Relaxed structures: ZrTiSi4

Biaxial strain was applied to ZrTiSi4 in the (100) plane. Positive strain is tensile. Indices refer to the conventional cell of the ordered crystal (Amm2). The atoms and the rest of the lattice relaxed, so that the only stress is the imposed one.

ZrTiSi4 (Amm2), -1.2% biaxial strain in the (100) plane, relaxed in LDA (VASP):
{"group": "Amm2", "cell": {"a": 3.615, "b": 3.529, "c": 13.786}, "sites": [["Si", "2a", 0, 0, 0.2424], ["Si", "2a", 0, 0, 0.5652], ["Si", "2b", 0.5, 0, 0.4519], ["Si", "2b", 0.5, 0, 0.7436], ["Ti", "2b", 0.5, 0, 0.1019], ["Zr", "2a", 0, 0, 0.8949]]}

ZrTiSi4 (Amm2), -2.4% biaxial strain in the (100) plane, relaxed in LDA (VASP):
{"group": "Amm2", "cell": {"a": 3.641, "b": 3.486, "c": 13.619}, "sites": [["Si", "2a", 0, 0, 0.2418], ["Si", "2a", 0, 0, 0.5655], ["Si", "2b", 0.5, 0, 0.4516], ["Si", "2b", 0.5, 0, 0.7442], ["Ti", "2b", 0.5, 0, 0.1015], ["Zr", "2a", 0, 0, 0.8954]]}

ZrTiSi4 (Amm2), -3.6% biaxial strain in the (100) plane, relaxed in LDA (VASP):
{"group": "Amm2", "cell": {"a": 3.669, "b": 3.443, "c": 13.451}, "sites": [["Si", "2a", 0, 0, 0.2411], ["Si", "2a", 0, 0, 0.5658], ["Si", "2b", 0.5, 0, 0.4511], ["Si", "2b", 0.5, 0, 0.745], ["Ti", "2b", 0.5, 0, 0.1012], ["Zr", "2a", 0, 0, 0.8958]]}

ZrTiSi4 (Amm2), -3.6% biaxial strain in the (100) plane, other dimensions held, relaxed in LDA (VASP):
{"group": "Amm2", "cell": {"a": 3.591, "b": 3.443, "c": 13.451}, "sites": [["Si", "2a", 0, 0, 0.2416], ["Si", "2a", 0, 0, 0.5663], ["Si", "2b", 0.5, 0, 0.4511], ["Si", "2b", 0.5, 0, 0.7442], ["Ti", "2b", 0.5, 0, 0.1011], ["Zr", "2a", 0, 0, 0.8956]]}
